Computed properties of AlB2N2P (Imm2)

The starting structure is that of BN (R3m), with 1/3 of the B replaced by Al and 1/3 of the N replaced by P in one ordered arrangement.

Method
The geometry is from PBEsol (420 eV cutoff) under symmetry constraints. Values from the machine-learned potential PET-MAD-S 1.6 follow a separate relaxation.

Computing times, on virtual CPUs of a shared Intel Xeon (Granite Rapids) server
Method | k-points | One run
PBEsol | 14×14×14 | 2.1 min on 2 CPUs
r2SCAN | 14×14×14 | 2.8 min on 1 CPU
PET-MAD-S 1.6 | n/a | under 1 s on 1 CPU
One run is the wall time to compute the 6-atom cell from scratch, at fixed geometry with those k-points, plus any analysis of its bands, orbitals and charges, which differs between methods.

The density of states is a broadened average over interpolated bands, and can be 20% or more from the value at the Fermi level itself. The formation energy's elemental references include orthorhombic P.

Structure
data_AlB2N2P
_symmetry_space_group_name_H-M 'Imm2'
_symmetry_Int_Tables_number 44
_cell_length_a 2.558
_cell_length_b 4.218
_cell_length_c 14.543
_cell_angle_alpha 90
_cell_angle_beta 90
_cell_angle_gamma 90
loop_
_atom_site_label
_atom_site_fract_x
_atom_site_fract_y
_atom_site_fract_z
B1 0 0 0.3191
B2 0.5 0 0.1698
N1 0.5 0 0.2721
N2 0 0 0.1231
Al1 0 0 0.9952
P1 0 0 0.4531

Properties
Formation energy (eV/atom): PBEsol gives −0.702, PET-MAD-S 1.6 gives −0.811
Volume per atom (Å³): PBEsol gives 13.08, PET-MAD-S 1.6 gives 12.82
Bulk modulus (GPa): PET-MAD-S 1.6 gives 123
Density of states at E_F (states/eV per atom): PBEsol gives 0.10
Highest phonon at Γ (cm⁻¹): PBEsol gives 1246, PET-MAD-S 1.6 gives 1291

It has no band gap in PBEsol.

Stability
At 0 K, PBEsol finds no imaginary vibration at the zone centre.